Relaxed structures: La8As3P3N

One point defect at a time was put into La8As3P3N: P vacancy; As-on-P antisite; La vacancy (6-fold site). The perfect cell has 30 atoms. Its lattice was held, and the atoms relaxed.

La8As3P3N (R-3m), relaxed in r2SCAN:
{"group": "R-3m", "cell": {"a": 8.506, "c": 21.025}, "sites": [["As", "9d", 0, 0.5, 0.5], ["La", "6c", 0, 0, 0.2519], ["La", "18h", 0.0278, 0.5139, 0.741], ["N", "3a", 0, 0, 0], ["P", "9e", 0, 0.5, 0]]}

La8As3P3N (R-3m), relaxed in PBEsol:
{"group": "R-3m", "cell": {"a": 8.385, "c": 20.802}, "sites": [["As", "9d", 0, 0.5, 0.5], ["La", "6c", 0, 0, 0.252], ["La", "18h", 0.0296, 0.5148, 0.7403], ["N", "3a", 0, 0, 0], ["P", "9e", 0, 0.5, 0]]}

A neutral P vacancy in La8As3P3N (R-3m), 30-atom cell, relaxed in r2SCAN:
{"group": "C2/m", "cell": {"a": 14.732, "b": 8.506, "c": 14.852, "beta": 109.31}, "sites": [["As", "4i", 0.2481, 0.5, 0.7467], ["As", "8j", 0.0001, 0.2485, 0.2521], ["La", "4i", 0.1168, 0, 0.8868], ["La", "4i", 0.1224, 0.5, 0.384], ["La", "4i", 0.1252, 0.5, 0.8777], ["La", "4i", 0.129, 0, 0.3768], ["La", "8j", 0.1109, 0.2816, 0.6081], ["La", "8j", 0.1129, 0.228, 0.1108], ["N", "2a", 0, 0, 0], ["N", "2d", 0, 0.5, 0.5], ["P", "2b", 0, 0.5, 0], ["P", "4e", 0.25, 0.25, 0], ["P", "4f", 0.25, 0.25, 0.5]]}

A neutral P vacancy in La8As3P3N (R-3m), 30-atom cell, relaxed in PBEsol:
{"group": "C2/m", "cell": {"a": 14.523, "b": 8.385, "c": 14.689, "beta": 109.24}, "sites": [["As", "4i", 0.2475, 0.5, 0.7462], ["As", "8j", 0.0002, 0.2481, 0.7481], ["La", "4i", 0.1157, 0, 0.8887], ["La", "4i", 0.1203, 0.5, 0.3859], ["La", "4i", 0.1253, 0.5, 0.8779], ["La", "4i", 0.1294, 0, 0.3769], ["La", "8j", 0.1096, 0.2824, 0.6065], ["La", "8j", 0.1124, 0.227, 0.1102], ["N", "2a", 0, 0, 0], ["N", "2d", 0, 0.5, 0.5], ["P", "2b", 0, 0.5, 0], ["P", "4e", 0.25, 0.25, 0], ["P", "4f", 0.25, 0.25, 0.5]]}

A neutral As-on-P antisite in La8As3P3N (R-3m), 30-atom cell, relaxed in r2SCAN:
{"group": "C2/m", "cell": {"a": 14.732, "b": 8.506, "c": 14.852, "beta": 109.31}, "sites": [["As", "2c", 0, 0, 0.5], ["As", "4i", 0.2495, 0, 0.2484], ["As", "8j", 0.0001, 0.2503, 0.2498], ["La", "4i", 0.1157, 0, 0.8884], ["La", "4i", 0.1162, 0.5, 0.3883], ["La", "4i", 0.1259, 0.5, 0.8784], ["La", "4i", 0.1271, 0, 0.3764], ["La", "8j", 0.1132, 0.2293, 0.1109], ["La", "8j", 0.1144, 0.274, 0.6125], ["N", "2a", 0, 0, 0], ["N", "2d", 0, 0.5, 0.5], ["P", "2b", 0, 0.5, 0], ["P", "4e", 0.25, 0.25, 0], ["P", "4f", 0.25, 0.25, 0.5]]}

A neutral As-on-P antisite in La8As3P3N (R-3m), 30-atom cell, relaxed in PBEsol:
{"group": "C2/m", "cell": {"a": 14.523, "b": 8.385, "c": 14.689, "beta": 109.24}, "sites": [["As", "2c", 0, 0, 0.5], ["As", "4i", 0.2494, 0, 0.2482], ["As", "8j", 0.0001, 0.2503, 0.2498], ["La", "4i", 0.115, 0, 0.8895], ["La", "4i", 0.1156, 0.5, 0.3893], ["La", "4i", 0.1259, 0.5, 0.8786], ["La", "4i", 0.1272, 0, 0.3765], ["La", "8j", 0.1124, 0.2281, 0.1099], ["La", "8j", 0.1138, 0.2756, 0.6116], ["N", "2a", 0, 0, 0], ["N", "2d", 0, 0.5, 0.5], ["P", "2b", 0, 0.5, 0], ["P", "4e", 0.25, 0.25, 0], ["P", "4f", 0.25, 0.25, 0.5]]}

A neutral La vacancy (6-fold site) in La8As3P3N (R-3m), 30-atom cell, relaxed in r2SCAN:
{"group": "R3m", "cell": {"a": 8.506, "c": 42.05}, "sites": [["As", "9b", 0.0023, 0.5012, 0.2502], ["As", "9b", 0.1669, 0.3337, 0.0834], ["La", "3a", 0, 0, 0.3746], ["La", "3a", 0, 0, 0.6257], ["La", "3a", 0, 0, 0.8743], ["La", "9b", 0.0397, 0.5199, 0.6316], ["La", "9b", 0.1674, 0.3349, 0.4588], ["La", "9b", 0.1694, 0.3387, 0.7092], ["La", "9b", 0.1841, 0.3682, 0.1997], ["N", "3a", 0, 0, 0.5064], ["N", "3a", 0, 0, 0.9921], ["P", "9b", 0.0097, 0.5049, 0.5003], ["P", "9b", 0.1676, 0.3352, 0.3337]]}

A neutral La vacancy (6-fold site) in La8As3P3N (R-3m), 30-atom cell, relaxed in PBEsol:
{"group": "R3m", "cell": {"a": 8.385, "c": 41.605}, "sites": [["As", "9b", 0.1678, 0.3355, 0.0832], ["As", "9b", 0.1679, 0.3357, 0.5829], ["La", "3a", 0, 0, 0.1258], ["La", "3a", 0, 0, 0.374], ["La", "3a", 0, 0, 0.6253], ["La", "9b", 0.0122, 0.5061, 0.6256], ["La", "9b", 0.034, 0.517, 0.1333], ["La", "9b", 0.1683, 0.3367, 0.2074], ["La", "9b", 0.1858, 0.3716, 0.7017], ["N", "3a", 0, 0, 0.0055], ["N", "3a", 0, 0, 0.4949], ["P", "9b", 0.0005, 0.5002, 0.9997], ["P", "9b", 0.1707, 0.3414, 0.8331]]}
